Relaxed structures: SnGe2

One point defect at a time was put into SnGe2: Ge-on-Sn antisite (next to 3 Ge and 1 Sn); Ge interstitial. The perfect cell has 36 atoms. Its lattice was held, and the atoms relaxed.

SnGe2 (P-6m2), relaxed in PBE (GPAW):
{"group": "P-6m2", "cell": {"a": 4.272, "c": 21.16}, "sites": [["Ge", "2h", "1/3", "2/3", 0.2681], ["Ge", "2i", "2/3", "1/3", 0.1129], ["Ge", "2i", "2/3", "1/3", 0.2317], ["Ge", "2i", "2/3", "1/3", 0.441], ["Sn", "2h", "1/3", "2/3", 0.0678], ["Sn", "2h", "1/3", "2/3", 0.3956]]}

A neutral Ge-on-Sn antisite (next to 3 Ge and 1 Sn) in SnGe2 (P-6m2), 36-atom cell, relaxed in PBE (GPAW):
{"group": "P31m", "cell": {"a": 7.399, "c": 21.16}, "sites": [["Ge", "1a", 0, 0, 0.0686], ["Ge", "1a", 0, 0, 0.2685], ["Ge", "1a", 0, 0, 0.7319], ["Ge", "2b", "1/3", "2/3", 0.2655], ["Ge", "2b", "1/3", "2/3", 0.7335], ["Ge", "3c", 0, 0.6653, 0.4406], ["Ge", "3c", 0, 0.6656, 0.559], ["Ge", "3c", 0, 0.6687, 0.7697], ["Ge", "3c", 0, 0.6698, 0.8891], ["Ge", "3c", 0, 0.6701, 0.2297], ["Ge", "3c", 0, 0.6823, 0.1101], ["Sn", "1a", 0, 0, 0.3961], ["Sn", "1a", 0, 0, 0.604], ["Sn", "1a", 0, 0, 0.9387], ["Sn", "2b", "1/3", "2/3", 0.068], ["Sn", "2b", "1/3", "2/3", 0.3939], ["Sn", "2b", "1/3", "2/3", 0.6054], ["Sn", "2b", "1/3", "2/3", 0.9325]]}

A neutral Ge interstitial in SnGe2 (P-6m2), 36-atom cell, spin-polarized, relaxed in PBE (GPAW):
{"group": "P31m", "cell": {"a": 7.399, "c": 21.16}, "sites": [["Ge", "1a", 0, 0, 0.8255], ["Ge", "3c", 0, 0.3341, 0.2347], ["Ge", "3c", 0, 0.3342, 0.4423], ["Ge", "3c", 0, 0.3351, 0.8877], ["Ge", "3c", 0, 0.3353, 0.1161], ["Ge", "3c", 0, 0.3367, 0.5599], ["Ge", "3c", 0, 0.3397, 0.7675], ["Ge", "3c", 0, 0.6672, 0.2702], ["Ge", "3c", 0, 0.675, 0.7324], ["Sn", "3c", 0, 0.6671, 0.3971], ["Sn", "3c", 0, 0.6691, 0.0718], ["Sn", "3c", 0, 0.6695, 0.9361], ["Sn", "3c", 0, 0.6712, 0.6049]]}
